Relaxed structures: Ca3Y

Films of Ca3Y were cut with (001), (100), (110) or (101) faces. Each has the bulk's composition, and bare surfaces. The in-plane lattice was held at the bulk's, and all atoms relaxed.

The (001) surface of Ca3Y (P4/nmm), 21.5 Å film, relaxed in r2SCAN:
8
Lattice="3.8788 0 0 0 3.8788 0 0 0 31.6283" pbc="T T F"
Ca 1.939 0 6.596
Ca 0 1.939 9.346
Ca 1.939 0 12.174
Y 0 1.939 14.742
Y 1.939 0 16.886
Ca 0 1.939 19.454
Ca 1.939 0 22.282
Ca 0 1.939 25.032

The (001) surface of Ca3Y (P4/nmm), 21.5 Å film, relaxed in PBEsol:
8
Lattice="3.7537 0 0 0 3.7537 0 0 0 31.6283" pbc="T T F"
Ca 1.877 0 6.612
Ca 0 1.877 9.338
Ca 1.877 0 12.161
Y 0 1.877 14.728
Y 1.877 0 16.901
Ca 0 1.877 19.467
Ca 1.877 0 22.29
Ca 0 1.877 25.016

The (100) surface of Ca3Y (P4/nmm), 9.4 Å film, relaxed in r2SCAN:
20
Lattice="3.8788 0 0 0 21.4438 0 0 0 20.4967" pbc="T T F"
Ca 0 13.886 6.292
Ca 0 4.073 6.399
Ca 0 20.231 6.388
Y 0 9.971 6.618
Ca 1.939 17.153 8.083
Ca 1.939 7.077 8.194
Ca 1.939 1.405 8.41
Y 1.939 11.929 8.542
Ca 0 4.339 10.248
Y 0 9.576 10.248
Ca 0 14.607 10.248
Ca 0 19.852 10.248
Y 1.939 11.929 11.955
Ca 1.939 1.405 12.086
Ca 1.939 7.077 12.302
Ca 1.939 17.153 12.414
Y 0 9.971 13.878
Ca 0 4.073 14.098
Ca 0 20.231 14.109
Ca 0 13.886 14.205

The (100) surface of Ca3Y (P4/nmm), 9.4 Å film, relaxed in PBEsol:
20
Lattice="3.7537 0 0 0 21.3948 0 0 0 20.4967" pbc="T T F"
Ca 0 13.854 6.384
Ca 0 4.058 6.509
Ca 0 20.172 6.483
Y 0 9.938 6.737
Ca 1.877 17.131 8.157
Ca 1.877 7.067 8.269
Ca 1.877 1.388 8.443
Y 1.877 11.919 8.596
Ca 0 4.282 10.248
Y 0 9.589 10.248
Ca 0 14.559 10.248
Ca 0 19.838 10.248
Y 1.877 11.919 11.9
Ca 1.877 1.388 12.054
Ca 1.877 7.067 12.228
Ca 1.877 17.131 12.339
Y 0 9.938 13.76
Ca 0 4.058 13.987
Ca 0 20.172 14.014
Ca 0 13.854 14.113

The (110) surface of Ca3Y (P4/nmm), 8.0 Å film, relaxed in r2SCAN:
24
Lattice="21.4438 0 0 0 5.4854 0 0 0 18.3009" pbc="T T F"
Ca 1.37 1.371 6.427
Ca 7.017 1.371 6.386
Ca 17.298 1.371 6.362
Ca 4.145 4.114 6.362
Ca 14.427 4.114 6.386
Ca 20.073 4.114 6.427
Y 11.868 1.371 6.886
Y 9.576 4.114 6.886
Ca 4.129 1.371 9.15
Y 9.513 1.371 9.15
Ca 14.688 1.371 9.15
Ca 20.032 1.371 9.15
Ca 1.412 4.114 9.15
Ca 6.756 4.114 9.15
Y 11.931 4.114 9.15
Ca 17.315 4.114 9.15
Y 11.868 1.371 11.415
Y 9.576 4.114 11.415
Ca 1.37 1.371 11.874
Ca 7.017 1.371 11.915
Ca 17.298 1.371 11.939
Ca 4.145 4.114 11.939
Ca 14.427 4.114 11.915
Ca 20.073 4.114 11.874

The (110) surface of Ca3Y (P4/nmm), 8.0 Å film, relaxed in PBEsol:
24
Lattice="21.3948 0 0 0 5.3085 0 0 0 18.3009" pbc="T T F"
Ca 7.053 1.327 6.429
Ca 17.221 1.327 6.43
Ca 4.174 3.981 6.43
Ca 14.342 3.981 6.429
Ca 1.383 1.327 6.486
Ca 20.012 3.981 6.486
Y 11.824 1.327 6.898
Y 9.571 3.981 6.898
Ca 4.149 1.327 9.15
Y 9.515 1.327 9.15
Ca 14.583 1.327 9.15
Ca 19.981 1.327 9.15
Ca 1.414 3.981 9.15
Ca 6.812 3.981 9.15
Y 11.88 3.981 9.15
Ca 17.245 3.981 9.15
Y 11.824 1.327 11.403
Y 9.571 3.981 11.403
Ca 1.383 1.327 11.815
Ca 20.012 3.981 11.815
Ca 7.053 1.327 11.872
Ca 17.221 1.327 11.871
Ca 4.174 3.981 11.871
Ca 14.342 3.981 11.872

The (101) surface of Ca3Y (P4/nmm), 11.1 Å film, relaxed in r2SCAN:
24
Lattice="21.7913 0 0 0 3.8788 0 0 0 23.4889" pbc="T T F"
Ca 6.929 0 6.618
Ca 20.885 1.939 6.916
Y 10.575 0 7.361
Ca 3.443 1.939 7.562
Ca 17.286 0 7.665
Ca 13.531 1.939 8.929
Y 8.51 1.939 9.188
Ca 0.925 0 9.655
Ca 5.534 0 10.322
Ca 19.349 1.939 10.325
Y 10.834 0 10.86
Ca 16.001 0 11.211
Ca 2.89 1.939 12.278
Y 8.057 1.939 12.629
Ca 21.333 0 13.164
Ca 13.358 1.939 13.167
Ca 17.966 1.939 13.834
Y 10.381 0 14.301
Ca 5.36 0 14.56
Ca 1.605 1.939 15.824
Ca 15.448 0 15.927
Y 8.316 1.939 16.128
Ca 19.797 0 16.573
Ca 11.963 1.939 16.87

The (101) surface of Ca3Y (P4/nmm), 11.1 Å film, relaxed in PBEsol:
24
Lattice="21.7216 0 0 0 3.7537 0 0 0 23.4889" pbc="T T F"
Ca 6.899 0 6.712
Ca 20.802 1.877 7.015
Y 10.52 0 7.479
Ca 3.441 1.877 7.686
Ca 17.204 0 7.758
Ca 13.432 1.877 9.021
Y 8.433 1.877 9.247
Ca 0.905 0 9.696
Ca 19.286 1.877 10.346
Ca 5.541 0 10.389
Y 10.73 0 10.886
Ca 15.968 0 11.227
Ca 2.863 1.877 12.262
Y 8.101 1.877 12.603
Ca 21.266 0 13.143
Ca 13.289 1.877 13.1
Ca 17.926 1.877 13.793
Y 10.398 0 14.242
Ca 5.398 0 14.468
Ca 1.627 1.877 15.731
Ca 15.39 0 15.803
Y 8.31 1.877 16.01
Ca 19.75 0 16.474
Ca 11.932 1.877 16.777
